Computed properties of Ti8MoWCo6 (I4/mmm)

Ti8MoWCo6 was modelled from Ti4MoRu3 (P4/mmm) by replacing Ru by Rh, then replacing 50% of the Mo by W in an ordered pattern, then replacing Rh by Co.

The geometry is from r2SCAN (VASP, 450 eV cutoff) under symmetry constraints. Values from PBEsol (VASP) and the machine-learned potential MACE-MPA-0 follow a separate relaxation.

Computing times, on virtual CPUs of a shared Intel Xeon server
Method | k-points | One run
r2SCAN (VASP) | 7×7×7 | 3.5 min on 16 CPUs
PBEsol (VASP) | 7×7×7 | 3 min on 8 CPUs
MACE-MPA-0 | n/a | under 1 s on 1 CPU
One run is the wall time to compute the 16-atom cell from scratch, at fixed geometry with those k-points, plus any analysis of its bands, orbitals and charges, which differs between methods.

The properties listed below are for a state with no moment on Co. The density of states is a broadened average over interpolated bands, and can be 20% or more from the value at the Fermi level itself. A review of the runs doubts the volume per atom, density of states and formation energy from r2SCAN (VASP), as a missing or small moment may come from starting with too little spin, or none.

{"space_group": "I4/mmm (No. 139)", "abc_angstrom": [4.297, 4.297, 23.696], "angles": [90, 90, 90], "sites": [["Ti", "8g", 0, 0.5, 0.0664], ["Ti", "8g", 0, 0.5, 0.1892], ["W", "2a", 0, 0, 0], ["Mo", "2b", 0, 0, 0.5], ["Co", "4e", 0, 0, 0.2499], ["Co", "4e", 0, 0, 0.1322], ["Co", "4e", 0, 0, 0.3676]]}

Formation energy (eV/atom): r2SCAN gives −0.225, PBEsol gives −0.321, MACE-MPA-0 gives −0.301
Volume per atom (Å³): r2SCAN gives 13.67, PBEsol gives 13.33, MACE-MPA-0 gives 13.88
Bulk modulus (GPa): MACE-MPA-0 gives 168
Density of states within 0.4 eV of E_F (states/eV per atom): r2SCAN gives 0.95, PBEsol gives 1.01

It has no band gap in r2SCAN, and the states at the Fermi level are mainly Co d and Ti d.

At 0 K, MACE-MPA-0 finds no imaginary vibration in a supercell of 64 atoms.